Relaxed structures: GaN

The outermost plane of Ga on both faces of a (110) film of GaN was replaced by B, Al or In. The film has 10 atoms in its cell. They relaxed, at the in-plane lattice that an earlier step gave it.

A (110) film of GaN, about 8 Å thick, relaxed in LDA (VASP):
10
Lattice="4.4607 0 0 0 3.1542 0 0 0 19.3054" pbc="T T F"
N 1.165 0 6.476
Ga 2.057 1.577 6.698
Ga 0.035 0 8.034
N 3.402 1.577 8.064
N 1.145 0 9.653
Ga 2.264 1.577 9.653
N 3.402 1.577 11.242
Ga 0.035 0 11.272
Ga 2.057 1.577 12.608
N 1.165 0 12.83

A (110) film of GaN, about 8 Å thick, with B for the outermost Ga, relaxed in LDA (VASP):
10
Lattice="4.4607 0 0 0 3.1542 0 0 0 19.3537" pbc="T T F"
N 1.513 0 6.885
B 2.095 1.577 7.116
Ga 4.411 0 7.99
N 3.269 1.577 8.006
N 0.97 0 9.677
Ga 2.102 1.577 9.677
N 3.269 1.577 11.347
Ga 4.411 0 11.364
B 2.095 1.577 12.238
N 1.513 0 12.469

A (110) film of GaN, about 8 Å thick, with Al for the outermost Ga, relaxed in LDA (VASP):
10
Lattice="4.4607 0 0 0 3.1542 0 0 0 19.3537" pbc="T T F"
N 1.235 0 6.567
Al 2.048 1.577 6.764
Ga 0.02 0 8.053
N 3.374 1.577 8.07
N 1.123 0 9.677
Ga 2.251 1.577 9.677
Ga 0.02 0 11.3
N 3.374 1.577 11.284
Al 2.048 1.577 12.59
N 1.235 0 12.787

A (110) film of GaN, about 8 Å thick, with In for the outermost Ga, relaxed in LDA (VASP):
10
Lattice="4.4607 0 0 0 3.1542 0 0 0 19.3537" pbc="T T F"
N 0.884 0 6.314
In 2.176 1.577 6.443
Ga 0.087 0 8.071
N 3.459 1.577 8.133
N 1.206 0 9.677
Ga 2.309 1.577 9.677
N 3.459 1.577 11.22
Ga 0.087 0 11.283
In 2.176 1.577 12.91
N 0.884 0 13.039
